Relaxed structures: LuNiSb

In LuNiSb, every Lu atom was replaced by Sc, Gd, Tb or Yb. Each began in the structure of LuNiSb, and the atoms and the lattice relaxed within its symmetry.

YbNiSb (F-43m), relaxed in PBEsol (VASP):
{"group": "F-43m", "cell": {"a": 6.262}, "sites": [["Ni", "4c", 0.25, 0.25, 0.25], ["Sb", "4a", 0, 0, 0], ["Yb", "4b", 0, 0, 0.5]]}
